Relaxed structures: HfCo2Au

In HfCo2Au, a fraction x of the Au atoms was replaced by Ag. Every composition used one cell of 8 atoms with 2 of these sites, and the atoms and the lattice relaxed.

HfCo2Au (P4/mmm), spin-polarized, relaxed in MS-B86bl (VASP):
{"group": "P4/mmm", "cell": {"a": 3.939, "c": 3.603}, "sites": [["Au", "1c", 0.5, 0.5, 0], ["Co", "2e", 0, 0.5, 0.5], ["Hf", "1a", 0, 0, 0]]}

HfCo2Au (P4/mmm), spin-polarized, relaxed in HSE06 (our DFT code) (doubtful):
{"group": "P4/mmm", "cell": {"a": 4.065, "c": 3.63}, "sites": [["Au", "1c", 0.5, 0.5, 0], ["Co", "2e", 0, 0.5, 0.5], ["Hf", "1a", 0, 0, 0]]}

Hf2Co4AgAu (I4/mmm), spin-polarized, relaxed in PBEsol (our DFT code):
{"group": "I4/mmm", "cell": {"a": 5.595, "c": 7.053}, "sites": [["Ag", "2a", 0, 0, 0], ["Au", "2b", 0, 0, 0.5], ["Co", "8f", 0.25, 0.25, 0.25], ["Hf", "4c", 0, 0.5, 0]]}

Hf2Co4AgAu (I4/mmm), spin-polarized, relaxed in MS-B86bl (VASP):
{"group": "I4/mmm", "cell": {"a": 5.597, "c": 7.144}, "sites": [["Ag", "2a", 0, 0, 0], ["Au", "2b", 0, 0, 0.5], ["Co", "8f", 0.25, 0.25, 0.25], ["Hf", "4c", 0, 0.5, 0]]}

HfCo2Ag (P4/mmm), spin-polarized, relaxed in MS-B86bl (VASP):
{"group": "P4/mmm", "cell": {"a": 3.983, "c": 3.531}, "sites": [["Ag", "1c", 0.5, 0.5, 0], ["Co", "2e", 0, 0.5, 0.5], ["Hf", "1a", 0, 0, 0]]}
